Relaxed structures: ScNbO4

Films of ScNbO4 were cut with (100) or (110) faces. Each has the bulk's composition, and bare surfaces. Indices refer to the conventional cell of the ordered crystal (C2/m). The in-plane lattice was held at the bulk's, and all atoms relaxed.

ScNbO4 (C2/m), relaxed in r2SCAN+D3(BJ):
{"group": "C2/m", "cell": {"a": 12.838, "b": 3.893, "c": 6.837, "beta": 107.07}, "sites": [["Nb", "4i", 0.1014, 0, 0.7195], ["O", "4i", 0.052, 0, 0.3663], ["O", "4i", 0.13, 0.5, 0.6987], ["O", "4i", 0.1353, 0, 0.9949], ["O", "4i", 0.2498, 0.5, 0.3552], ["Sc", "4i", 0.1982, 0, 0.3022]]}

The (100) surface of ScNbO4 (C2/m), 12.3 Å film, relaxed in HSE06:
24
Lattice="3.8896 0 0 0 6.8307 0 0 0 23.9884" pbc="T T F"
O 0 3.07 6.585
O 0 6.495 7.144
Nb 0 4.636 7.502
O 1.945 4.647 7.855
Sc 0 1.455 8.005
O 1.945 1.662 8.797
O 0 3.713 9.23
Sc 1.945 3.748 9.801
O 0 0.748 10.177
O 1.945 5.629 10.481
Nb 1.945 0.578 10.621
O 1.945 2.585 11.432
O 1.945 0.469 12.556
Nb 1.945 2.476 13.367
O 1.945 4.256 13.507
O 0 2.306 13.812
Sc 1.945 6.136 14.187
O 0 6.171 14.759
O 1.945 1.392 15.191
Sc 0 1.599 15.983
O 1.945 5.237 16.133
Nb 0 5.249 16.487
O 0 3.39 16.844
O 0 6.815 17.403

The (100) surface of ScNbO4 (C2/m), 12.3 Å film, relaxed in PBEsol:
24
Lattice="3.8928 0 0 0 6.82 0 0 0 23.9884" pbc="T T F"
O 0 3.076 6.596
O 0 6.515 7.16
Nb 0 4.648 7.53
O 1.946 4.665 7.872
Sc 0 1.484 8.014
O 1.946 1.685 8.796
O 0 3.7 9.251
Sc 1.946 3.752 9.815
O 0 0.754 10.162
O 1.946 5.615 10.499
Nb 1.946 0.597 10.606
O 1.946 2.578 11.432
O 1.946 0.471 12.557
Nb 1.946 2.452 13.383
O 1.946 4.254 13.489
O 0 2.295 13.826
Sc 1.946 6.117 14.174
O 0 6.169 14.737
O 1.946 1.364 15.192
Sc 0 1.565 15.975
O 1.946 5.205 16.116
Nb 0 5.221 16.458
O 0 3.354 16.829
O 0 6.793 17.393

The (100) surface of ScNbO4 (C2/m), 12.3 Å film, relaxed in r2SCAN:
24
Lattice="3.901 0 0 0 6.8542 0 0 0 23.9884" pbc="T T F"
O 0 3.099 6.576
O 0 6.542 7.143
Nb 0 4.672 7.506
O 1.951 4.687 7.86
Sc 0 1.485 7.999
O 1.951 1.684 8.789
O 0 3.717 9.233
Sc 1.951 3.764 9.807
O 0 0.748 10.163
O 1.951 5.639 10.494
Nb 1.951 0.582 10.611
O 1.951 2.591 11.431
O 1.951 0.474 12.558
Nb 1.951 2.482 13.378
O 1.951 4.279 13.494
O 0 2.316 13.825
Sc 1.951 6.154 14.182
O 0 6.202 14.755
O 1.951 1.38 15.2
Sc 0 1.579 15.99
O 1.951 5.231 16.128
Nb 0 5.247 16.482
O 0 3.376 16.846
O 0 6.82 17.412

The (100) surface of ScNbO4 (C2/m), 12.3 Å film, relaxed in r2SCAN+D3(BJ):
24
Lattice="3.8936 0 0 0 6.8353 0 0 0 23.9884" pbc="T T F"
O 0 3.11 6.58
O 0 6.542 7.14
Nb 0 4.678 7.517
O 1.947 4.698 7.879
Sc 0 1.499 8.004
O 1.947 1.685 8.791
O 0 3.705 9.238
Sc 1.947 3.76 9.816
O 0 0.742 10.16
O 1.947 5.62 10.522
Nb 1.947 0.584 10.611
O 1.947 2.579 11.429
O 1.947 0.477 12.56
Nb 1.947 2.472 13.377
O 1.947 4.271 13.466
O 0 2.314 13.828
Sc 1.947 6.131 14.172
O 0 6.186 14.75
O 1.947 1.37 15.197
Sc 0 1.556 15.985
O 1.947 5.193 16.109
Nb 0 5.214 16.472
O 0 3.349 16.849
O 0 6.781 17.408

The (110) surface of ScNbO4 (C2/m), 11.1 Å film, relaxed in r2SCAN+D3(BJ):
36
Lattice="6.8353 0.0048 0 -1.8852 6.4376 0 0 0 23.1647" pbc="T T F"
O 4.226 1.205 6.487
O 1.494 2.565 6.982
Sc 3.639 3.023 7.142
O 5.593 3.802 7.102
O 2.574 4.803 7.407
Nb 0.468 4.06 7.695
Nb 4.484 0.197 8
O 0.441 5.975 8.039
O 6.258 0.518 8.328
Sc 1.286 1.197 8.56
O 3.478 1.935 8.805
O 0.512 3.232 9.336
O 2.351 6.247 10.118
O 1.466 1.187 10.646
Sc 3.633 1.793 10.849
O 5.491 2.481 11.209
O 2.618 3.496 11.31
Nb 0.418 2.832 11.412
Nb 2.644 5.335 11.752
O 0.444 4.671 11.855
O 4.406 5.69 11.956
Sc -0.571 6.374 12.315
O 3.481 0.542 12.518
O 0.71 1.92 13.047
O 2.549 4.935 13.829
O -0.416 6.232 14.36
Sc 3.661 0.533 14.604
O 5.524 1.216 14.837
O 2.621 2.192 15.126
Nb 0.463 1.532 15.165
Nb 2.594 4.107 15.47
O 0.488 3.364 15.758
Sc -0.577 5.144 16.023
O 4.304 4.37 16.063
O 1.568 5.602 16.183
O 0.721 0.524 16.678
